Crystal record: Pd2CuSn (P-6m2)

Pd2CuSn was modelled from Au2CuSn (P-6m2; itself made from AuSn by substitution) by replacing Au by Pd.

We optimised the atoms and lattice with plane-wave r2SCAN in VASP, keeping the symmetry. For comparison we relaxed it with PBEsol (GPAW), the machine-learned potential PET-OMat-S and rev-vdW-DF2 (VASP).

Computing times, on virtual CPUs of a shared server
Method | k-points | One run
r2SCAN (VASP) | 12×12×7 | not given
r2SCAN (GPAW) | 12×12×7 | 3.8 min on 6 CPUs
PBEsol (GPAW) | 12×12×7 | 2.4 min on 2 CPUs
rev-vdW-DF2 (VASP) | 12×12×7 | not given
rSCAN (GPAW) | 12×12×7 | 7.2 min on 4 CPUs
PET-OMat-S | n/a | under 1 s on 1 CPU
One run is the wall time to compute the 4-atom cell from scratch, at fixed geometry with those k-points, plus any analysis of its bands, orbitals and charges, which differs between methods.

A machine-learned potential finds that this structure, once disturbed, distorts and gains at least 190 meV per atom. The density of states is a broadened average over interpolated bands, and can be 20% or more from the value at the Fermi level itself. The Fermi velocity is from interpolated bands, which at times puts it 10 to 20% too low.

data_Pd2CuSn
_symmetry_space_group_name_H-M 'P-6m2'
_symmetry_Int_Tables_number 187
_cell_length_a 3.871
_cell_length_b 3.871
_cell_length_c 5.552
_cell_angle_alpha 90
_cell_angle_beta 90
_cell_angle_gamma 120
loop_
_atom_site_label
_atom_site_fract_x
_atom_site_fract_y
_atom_site_fract_z
Cu1 0.3333 0.6667 0
Sn1 0.6667 0.3333 0.5
Pd1 0 0 0.2411

At 0 K, PET-OMat-S finds almost no stiffness against one strain.

Method | Formation energy (eV/atom) | Volume per atom (Å³) | Density of states at E_F (states/eV per atom) | Mean Fermi velocity (10⁵ m/s)
r2SCAN | n/a | 18.01 | 0.38 | 6.7
PBEsol | −0.139 | 17.62 | 0.41 | 6.2
PET-OMat-S | −0.176 | 18.33 | n/a | n/a
rev-vdW-DF2 | −0.140 | 18.13 | 0.40 | 6.3

It has no band gap in r2SCAN.